Relaxed structures: HfTe3

One point defect at a time was put into a sheet of HfTe3: Te vacancy (next to 4 Hf); Hf vacancy. The perfect cell has 32 atoms. Its lattice was held, and the atoms relaxed.

A sheet of HfTe3, relaxed in PBEsol (VASP):
32
Lattice="-5.8596 7.6088 0 -5.8596 -7.6088 0 0 0 19.7556" pbc="T T F"
Te -5.888 -4.756 6.517
Te -8.761 -0.951 6.517
Te -5.888 -0.951 6.517
Te -2.902 -0.951 6.517
Te -8.761 2.853 6.517
Te -5.888 2.853 6.517
Te -2.902 2.853 6.517
Te -5.888 6.658 6.517
Hf -7.324 -2.853 8.191
Hf -7.324 0.951 8.191
Hf -1.465 0.951 8.191
Hf -7.324 4.756 8.191
Te -4.395 -2.853 9.339
Te -10.254 0.951 9.339
Te -4.395 0.951 9.339
Te -4.395 4.756 9.339
Te -7.324 -4.756 10.417
Te -7.324 -0.951 10.417
Te -1.465 -0.951 10.417
Te -7.324 2.853 10.417
Hf -4.395 -4.756 11.565
Hf -10.254 -0.951 11.565
Hf -4.395 -0.951 11.565
Hf -4.395 2.853 11.565
Te -5.831 -6.658 13.238
Te -8.818 -2.853 13.238
Te -5.831 -2.853 13.238
Te -2.958 -2.853 13.238
Te -8.818 0.951 13.238
Te -5.831 0.951 13.238
Te -2.958 0.951 13.238
Te -5.831 4.756 13.238

A neutral Te vacancy (next to 4 Hf) in a sheet of HfTe3, 32-atom cell, relaxed in PBEsol (VASP):
31
Lattice="-5.8596 7.6088 0 -5.8596 -7.6088 0 0 0 19.7556" pbc="T T F"
Te -5.883 -4.756 6.543
Te -8.773 -1 6.495
Te -5.876 -1 6.495
Te -2.913 -0.902 6.495
Te -2.906 2.853 6.543
Te -5.876 6.707 6.495
Te -8.769 2.853 6.604
Te -5.88 2.853 6.604
Hf -7.324 0.84 8.113
Hf -7.324 4.866 8.113
Hf -7.324 -2.874 8.211
Hf -1.465 0.971 8.211
Te -4.343 -2.865 9.373
Te -10.203 0.963 9.373
Te -4.446 0.963 9.373
Te -4.446 4.744 9.373
Te -7.324 -4.756 10.435
Te -1.465 -1 10.396
Te -7.324 -0.902 10.396
Hf -4.602 -4.756 11.6
Hf -10.254 -0.951 11.571
Hf -4.395 -0.951 11.571
Hf -4.187 2.853 11.6
Te -2.952 -2.936 13.126
Te -8.812 1.034 13.126
Te -5.837 1.034 13.126
Te -5.837 4.673 13.126
Te -5.848 -6.725 13.298
Te -8.801 -2.786 13.298
Te -5.848 -2.786 13.298
Te -2.942 0.884 13.298

A neutral Hf vacancy in a sheet of HfTe3, 32-atom cell, relaxed in PBEsol (VASP):
31
Lattice="-5.8596 7.6088 0 -5.8596 -7.6088 0 0 0 19.7556" pbc="T T F"
Te -6.136 -1.068 6.274
Te -8.539 2.98 6.274
Te -2.841 2.956 6.438
Te -5.974 6.566 6.438
Te -5.875 -4.721 6.537
Te -2.939 -0.975 6.536
Te -8.739 -0.58 7.02
Te -5.933 2.494 7.017
Hf -1.478 0.956 8.18
Hf -7.332 4.701 8.25
Hf -7.343 -2.789 8.25
Te -4.408 -2.848 9.331
Te -10.396 0.933 9.33
Te -4.279 0.98 9.33
Te -4.408 4.761 9.37
Te -7.313 -4.748 10.4
Te -7.325 -0.871 10.446
Te -1.503 -0.948 10.399
Te -7.351 2.784 10.445
Hf -4.351 -4.768 11.543
Hf -4.464 -0.929 11.542
Hf -10.229 -0.918 11.561
Hf -4.447 2.83 11.561
Te -5.843 -6.638 13.224
Te -8.835 -2.866 13.188
Te -5.832 -2.865 13.196
Te -2.982 -2.831 13.196
Te -2.974 0.942 13.225
Te -5.839 4.778 13.19
Te -8.831 0.959 13.269
Te -5.846 0.953 13.267
